Relaxed structures: CuBS2

In CuBS2, one B atom in 10 was replaced by C, Co or Cd. All runs used one cell of 40 atoms, in which the atoms and the lattice relaxed.

C substituting for B in CuBS2 (I-42d), 1 in 10, spin-polarized, relaxed in r2SCAN:
{"group": "I-4", "cell": {"a": 11.152, "c": 9.077}, "sites": [["B", "2b", 0, 0, 0.5], ["B", "8g", 0.1001, 0.8004, 0.7501], ["B", "8g", 0.1012, 0.2991, 0.9984], ["C", "2c", 0, 0.5, 0.25], ["Cu", "2a", 0, 0, 0], ["Cu", "2d", 0, 0.5, 0.75], ["Cu", "8g", 0.0993, 0.7988, 0.2515], ["Cu", "8g", 0.0994, 0.3009, 0.5001], ["S", "8g", 0.0289, 0.1393, 0.625], ["S", "8g", 0.0389, 0.6717, 0.8742], ["S", "8g", 0.062, 0.6305, 0.379], ["S", "8g", 0.071, 0.1604, 0.1247], ["S", "8g", 0.23, 0.7405, 0.6263]]}

C substituting for B in CuBS2 (I-42d), 1 in 10, spin-polarized, relaxed in PBEsol:
{"group": "I-4", "cell": {"a": 11.042, "c": 9.05}, "sites": [["B", "2d", 0, 0.5, 0.75], ["B", "8g", 0.1, 0.6998, 0.5], ["B", "8g", 0.1008, 0.2008, 0.2511], ["C", "2a", 0, 0, 0], ["Cu", "2b", 0, 0, 0.5], ["Cu", "2c", 0, 0.5, 0.25], ["Cu", "8g", 0.0993, 0.7011, 0.9987], ["Cu", "8g", 0.0995, 0.1991, 0.7502], ["S", "8g", 0.0297, 0.3602, 0.6251], ["S", "8g", 0.0393, 0.8291, 0.3756], ["S", "8g", 0.0614, 0.8696, 0.8722], ["S", "8g", 0.0704, 0.34, 0.1252], ["S", "8g", 0.2304, 0.7594, 0.6239]]}

Co substituting for B in CuBS2 (I-42d), 1 in 10, spin-polarized, relaxed in r2SCAN:
{"group": "I-4", "cell": {"a": 11.189, "c": 9.197}, "sites": [["B", "2b", 0, 0, 0.5], ["B", "8g", 0.1025, 0.1982, 0.2481], ["B", "8g", 0.1068, 0.7042, 0.0089], ["Co", "2d", 0, 0.5, 0.75], ["Cu", "2a", 0, 0, 0], ["Cu", "2c", 0, 0.5, 0.25], ["Cu", "8g", 0.0964, 0.1982, 0.7438], ["Cu", "8g", 0.0994, 0.6999, 0.4946], ["S", "8g", 0.0262, 0.8618, 0.3737], ["S", "8g", 0.0374, 0.3265, 0.1282], ["S", "8g", 0.0683, 0.3598, 0.6062], ["S", "8g", 0.0708, 0.8391, 0.8773], ["S", "8g", 0.2361, 0.2559, 0.3679]]}

Co substituting for B in CuBS2 (I-42d), 1 in 10, spin-polarized, relaxed in PBEsol:
{"group": "I-4", "cell": {"a": 11.073, "c": 9.145}, "sites": [["B", "2b", 0, 0, 0.5], ["B", "8g", 0.1025, 0.1987, 0.2484], ["B", "8g", 0.1058, 0.7042, 0.0083], ["Co", "2d", 0, 0.5, 0.75], ["Cu", "2a", 0, 0, 0], ["Cu", "2c", 0, 0.5, 0.25], ["Cu", "8g", 0.0966, 0.1981, 0.7437], ["Cu", "8g", 0.0987, 0.6996, 0.4954], ["S", "8g", 0.0269, 0.861, 0.3741], ["S", "8g", 0.0379, 0.3276, 0.1276], ["S", "8g", 0.0675, 0.3614, 0.6093], ["S", "8g", 0.07, 0.8394, 0.8769], ["S", "8g", 0.2363, 0.2558, 0.3688]]}

Cd substituting for B in CuBS2 (I-42d), 1 in 10, relaxed in r2SCAN:
{"group": "I-4", "cell": {"a": 11.233, "c": 9.328}, "sites": [["B", "2b", 0, 0, 0.5], ["B", "8g", 0.1035, 0.1965, 0.2476], ["B", "8g", 0.1103, 0.7072, 0.0143], ["Cd", "2d", 0, 0.5, 0.75], ["Cu", "2a", 0, 0, 0], ["Cu", "2c", 0, 0.5, 0.25], ["Cu", "8g", 0.0944, 0.1972, 0.7433], ["Cu", "8g", 0.104, 0.7014, 0.4862], ["S", "8g", 0.0251, 0.8639, 0.3716], ["S", "8g", 0.036, 0.3247, 0.131], ["S", "8g", 0.0706, 0.8387, 0.879], ["S", "8g", 0.0707, 0.3478, 0.5889], ["S", "8g", 0.2403, 0.253, 0.364]]}

Cd substituting for B in CuBS2 (I-42d), 1 in 10, relaxed in PBEsol:
{"group": "I-4", "cell": {"a": 11.124, "c": 9.29}, "sites": [["B", "2b", 0, 0, 0.5], ["B", "8g", 0.1038, 0.1966, 0.2481], ["B", "8g", 0.1096, 0.7076, 0.0141], ["Cd", "2d", 0, 0.5, 0.75], ["Cu", "2a", 0, 0, 0], ["Cu", "2c", 0, 0.5, 0.25], ["Cu", "8g", 0.0946, 0.1971, 0.7434], ["Cu", "8g", 0.1045, 0.7014, 0.4854], ["S", "8g", 0.0255, 0.8636, 0.3715], ["S", "8g", 0.0363, 0.3255, 0.131], ["S", "8g", 0.0698, 0.8389, 0.8788], ["S", "8g", 0.07, 0.3471, 0.589], ["S", "8g", 0.241, 0.2526, 0.3647]]}
